Crystal record: Nb3W3Al2 (R32)

Nb3W3Al2 was derived from Nb3Mo3Al2 (R32) by replacing Mo by W.

How was it computed?
The geometry is from PBEsol (VASP, 450 eV cutoff) under symmetry constraints. Values from the machine-learned potential PET-OMAD-S follow a separate relaxation.

Computing times, on virtual CPUs of a shared server
Method | k-points | One run
PBEsol (VASP) | 8×8×8 | not given
r2SCAN (GPAW) | 8×8×8 | 2.7 min on 8 CPUs
PET-OMAD-S | n/a | under 1 s on 1 CPU
One run is the wall time to compute the 8-atom cell from scratch, at fixed geometry with those k-points, plus any analysis of its bands, orbitals and charges, which differs between methods.

The density of states is a broadened average over interpolated bands, and can be 20% or more from the value at the Fermi level itself.

What does the calculation predict?
Method | Formation energy (eV/atom) | Volume per atom (Å³) | Bulk modulus (GPa) | Density of states at E_F (states/eV per atom)
PBEsol | −0.123 | 16.03 | n/a | 0.92
PET-OMAD-S | −0.102 | 16.05 | 191 | n/a

It has no band gap in PBEsol, and the states at the Fermi level are mainly Nb d and W d.

What is known of its stability?
At 0 K, PET-OMAD-S finds no imaginary vibration in a supercell of 64 atoms.

Where are the atoms?
The crystal is trigonal (R32). Its primitive cell in POSCAR format:
Nb3W3Al2
1.0
-3.5732 2.063 2.9003
0 -4.1259 2.9003
3.5732 2.063 2.9003
Al Nb W
2 3 3
Direct
0.751 0.751 0.751
0.249 0.249 0.249
0.2464 0.7536 0.5
0.7536 0.5 0.2464
0.5 0.2464 0.7536
0.2492 0.7508 0
0.7508 0 0.2492
0 0.2492 0.7508